RhCuAl6 (Fm-3m)

This crystal was derived from AgCuAl6 (Fm-3m; itself made from CuAl3 by substitution) by replacing Ag by Rh.

Method
Structure relaxed by r2SCAN in our DFT code. Relaxed separately: the hybrid HSE06 (our DFT code) and PBEsol (our DFT code).

Computing times, on virtual CPUs of a shared AMD EPYC server
Method | k-points | One run
r2SCAN (our DFT code) | 8×8×8 | 21 s on 1 CPU
PBEsol (our DFT code) | 8×8×8 | 13 s on 1 CPU
TM (VASP) | 8×8×8 | not given
SCAN (GPAW) | 8×8×8 | not given
HSE03 (our DFT code) | 7×7×7 | 30 s on 4 CPUs
HSE06 (our DFT code) | 7×7×7 | 37 s on 4 CPUs
One run is the wall time to compute the 8-atom cell from scratch, at fixed geometry with those k-points, plus any analysis of its bands, orbitals and charges, which differs between methods.

HSE06 tends to make a metal's bands too wide and its moments too large, so a GGA is often nearer to measurement. The density of states is a broadened average over interpolated bands, and can be 20% or more from the value at the Fermi level itself.

Structure
The crystal is cubic (Fm-3m). Its primitive cell in extended XYZ format, in Å:
8
Lattice="0 3.8689 3.8689 3.8689 0 3.8689 3.8689 3.8689 0" pbc="T T T"
Al 0 1.934 1.934
Al 1.934 0 1.934
Al 1.934 1.934 0
Al 3.869 1.934 1.934
Al 1.934 3.869 1.934
Al 1.934 1.934 3.869
Cu 0 0 0
Rh 3.869 3.869 3.869

Properties
Formation energy (eV/atom): r2SCAN gives −0.260, HSE06 gives −0.269, PBEsol gives −0.239
Volume per atom (Å³): r2SCAN gives 14.48, HSE06 gives 14.69, PBEsol gives 14.48
Bulk modulus (GPa): PBEsol gives 122
Density of states at E_F (states/eV per atom): r2SCAN gives 0.37, HSE06 gives 0.40, PBEsol gives 0.39
Highest phonon at Γ (cm⁻¹): HSE06 gives 395, PBEsol gives 404

It has no band gap in r2SCAN, and the states at the Fermi level are mainly Al p and Al s. It has none in HSE03 or HSE06 either. With 10×10×10 k-points in place of 8×8×8, r2SCAN gives a density of states at E_F of 0.42 states/eV per atom.

Stability
At 0 K, PBEsol finds an imaginary vibration in a supercell of 64 atoms, which may only come from too few k-points.